Relaxed structures: Ba2LaTaO6

Biaxial strain was applied to Ba2LaTaO6 in the (010) plane. Positive strain is tensile. The atoms and the rest of the lattice relaxed, so that the only stress is the imposed one.

Ba2LaTaO6 (P21/c), relaxed in HSE06 (VASP):
{"group": "P2_1/c", "cell": {"a": 6.135, "b": 6.092, "c": 10.519, "beta": 125.11}, "sites": [["Ba", "4e", 0.2583, 0.5128, 0.2516], ["La", "2a", 0, 0, 0], ["O", "4e", 0.2033, 0.5085, 0.7735], ["O", "4e", 0.2963, 0.2142, 0.5378], ["O", "4e", 0.3295, 0.7466, 0.0388], ["Ta", "2d", 0.5, 0, 0.5]]}

Ba2LaTaO6 (P21/c), relaxed in PBEsol (VASP):
{"group": "P2_1/c", "cell": {"a": 6.116, "b": 6.057, "c": 10.457, "beta": 125.08}, "sites": [["Ba", "4e", 0.2593, 0.5145, 0.2518], ["La", "2a", 0, 0, 0], ["O", "4e", 0.1976, 0.5101, 0.7729], ["O", "4e", 0.2984, 0.2149, 0.5409], ["O", "4e", 0.3331, 0.7487, 0.0422], ["Ta", "2d", 0.5, 0, 0.5]]}

Ba2LaTaO6 (P21/c), -1.2% biaxial strain in the (010) plane, relaxed in HSE06 (VASP):
{"group": "P2_1/c", "cell": {"a": 6.061, "b": 6.159, "c": 10.394, "beta": 125.11}, "sites": [["Ba", "4e", 0.257, 0.5182, 0.2497], ["La", "2a", 0, 0, 0], ["O", "4e", 0.201, 0.5134, 0.7726], ["O", "4e", 0.2895, 0.2089, 0.5366], ["O", "4e", 0.3331, 0.7476, 0.0404], ["Ta", "2d", 0.5, 0, 0.5]]}

Ba2LaTaO6 (P21/c), -1.2% biaxial strain in the (010) plane, relaxed in PBEsol (VASP):
{"group": "P2_1/c", "cell": {"a": 6.044, "b": 6.127, "c": 10.33, "beta": 125.08}, "sites": [["Ba", "4e", 0.2583, 0.5202, 0.2501], ["La", "2a", 0, 0, 0], ["O", "4e", 0.1956, 0.5156, 0.772], ["O", "4e", 0.2911, 0.2094, 0.5394], ["O", "4e", 0.337, 0.7498, 0.0437], ["Ta", "2d", 0.5, 0, 0.5]]}

Ba2LaTaO6 (P21/c), -1.2% biaxial strain in the (010) plane, relaxed in r2SCAN (VASP):
{"group": "P2_1/c", "cell": {"a": 6.089, "b": 6.164, "c": 10.412, "beta": 125.16}, "sites": [["Ba", "4e", 0.2571, 0.5135, 0.2503], ["La", "2a", 0, 0, 0], ["O", "4e", 0.2006, 0.5102, 0.7724], ["O", "4e", 0.2952, 0.2143, 0.5374], ["O", "4e", 0.3282, 0.7437, 0.0401], ["Ta", "2d", 0.5, 0, 0.5]]}

Ba2LaTaO6 (P21/c), +1.2% biaxial strain in the (010) plane, relaxed in HSE06 (VASP):
{"group": "P2_1/c", "cell": {"a": 6.209, "b": 6.025, "c": 10.647, "beta": 125.11}, "sites": [["Ba", "4e", 0.2601, 0.5085, 0.2541], ["La", "2a", 0, 0, 0], ["O", "4e", 0.206, 0.5049, 0.7745], ["O", "4e", 0.3017, 0.2191, 0.5382], ["O", "4e", 0.3266, 0.7462, 0.0373], ["Ta", "2d", 0.5, 0, 0.5]]}

Ba2LaTaO6 (P21/c), +1.2% biaxial strain in the (010) plane, relaxed in PBEsol (VASP):
{"group": "P2_1/c", "cell": {"a": 6.191, "b": 5.989, "c": 10.581, "beta": 125.08}, "sites": [["Ba", "4e", 0.2607, 0.5104, 0.2538], ["La", "2a", 0, 0, 0], ["O", "4e", 0.2004, 0.5061, 0.7738], ["O", "4e", 0.3035, 0.2192, 0.5416], ["O", "4e", 0.3305, 0.7487, 0.0405], ["Ta", "2d", 0.5, 0, 0.5]]}

Ba2LaTaO6 (P21/c), +1.2% biaxial strain in the (010) plane, relaxed in r2SCAN (VASP):
{"group": "P2_1/c", "cell": {"a": 6.237, "b": 6.033, "c": 10.665, "beta": 125.16}, "sites": [["Ba", "4e", 0.2595, 0.5061, 0.254], ["La", "2a", 0, 0, 0], ["O", "4e", 0.2062, 0.5033, 0.7741], ["O", "4e", 0.3046, 0.2227, 0.5381], ["O", "4e", 0.3233, 0.7435, 0.037], ["Ta", "2d", 0.5, 0, 0.5]]}

Ba2LaTaO6 (P21/c), +2.4% biaxial strain in the (010) plane, relaxed in HSE06 (VASP):
{"group": "P2_1/c", "cell": {"a": 6.282, "b": 5.963, "c": 10.773, "beta": 125.11}, "sites": [["Ba", "4e", 0.2623, 0.5072, 0.2574], ["La", "2a", 0, 0, 0], ["O", "4e", 0.2105, 0.5031, 0.7753], ["O", "4e", 0.3016, 0.2197, 0.5373], ["O", "4e", 0.3266, 0.7499, 0.0344], ["Ta", "2d", 0.5, 0, 0.5]]}

Ba2LaTaO6 (P21/c), +2.4% biaxial strain in the (010) plane, relaxed in PBEsol (VASP):
{"group": "P2_1/c", "cell": {"a": 6.265, "b": 5.926, "c": 10.706, "beta": 125.08}, "sites": [["Ba", "4e", 0.2627, 0.508, 0.2566], ["La", "2a", 0, 0, 0], ["O", "4e", 0.204, 0.5033, 0.7746], ["O", "4e", 0.3056, 0.2213, 0.5415], ["O", "4e", 0.3295, 0.7491, 0.5382], ["Ta", "2d", 0.5, 0, 0.5]]}

Ba2LaTaO6 (P21/c), +2.4% biaxial strain in the (010) plane, relaxed in r2SCAN (VASP):
{"group": "P2_1/c", "cell": {"a": 6.311, "b": 5.972, "c": 10.791, "beta": 125.16}, "sites": [["Ba", "4e", 0.2612, 0.5058, 0.2567], ["La", "2a", 0, 0, 0], ["O", "4e", 0.2103, 0.5021, 0.7749], ["O", "4e", 0.3036, 0.2222, 0.5373], ["O", "4e", 0.3245, 0.748, 0.0344], ["Ta", "2d", 0.5, 0, 0.5]]}

Ba2LaTaO6 (P21/c), +2.4% biaxial strain in the (010) plane, other dimensions held, relaxed in HSE06 (VASP):
{"group": "P2_1/c", "cell": {"a": 6.282, "b": 6.092, "c": 10.773, "beta": 125.11}, "sites": [["Ba", "4e", 0.2626, 0.5037, 0.256], ["La", "2a", 0, 0, 0], ["O", "4e", 0.2107, 0.5023, 0.7752], ["O", "4e", 0.3077, 0.2267, 0.5359], ["O", "4e", 0.3184, 0.7382, 0.0356], ["Ta", "2d", 0.5, 0, 0.5]]}

Ba2LaTaO6 (P21/c), +2.4% biaxial strain in the (010) plane, other dimensions held, relaxed in PBEsol (VASP):
{"group": "P2_1/c", "cell": {"a": 6.265, "b": 6.056, "c": 10.706, "beta": 125.08}, "sites": [["Ba", "4e", 0.2631, 0.5091, 0.2556], ["La", "2a", 0, 0, 0], ["O", "4e", 0.2052, 0.5057, 0.7744], ["O", "4e", 0.3041, 0.2209, 0.5393], ["O", "4e", 0.3275, 0.7463, 0.0385], ["Ta", "2d", 0.5, 0, 0.5]]}

Ba2LaTaO6 (P21/c), +2.4% biaxial strain in the (010) plane, other dimensions held, relaxed in r2SCAN (VASP):
{"group": "P2_1/c", "cell": {"a": 6.311, "b": 6.097, "c": 10.791, "beta": 125.16}, "sites": [["Ba", "4e", 0.2615, 0.5031, 0.2556], ["La", "2a", 0, 0, 0], ["O", "4e", 0.211, 0.5018, 0.7748], ["O", "4e", 0.3079, 0.2275, 0.5357], ["O", "4e", 0.3174, 0.738, 0.0352], ["Ta", "2d", 0.5, 0, 0.5]]}
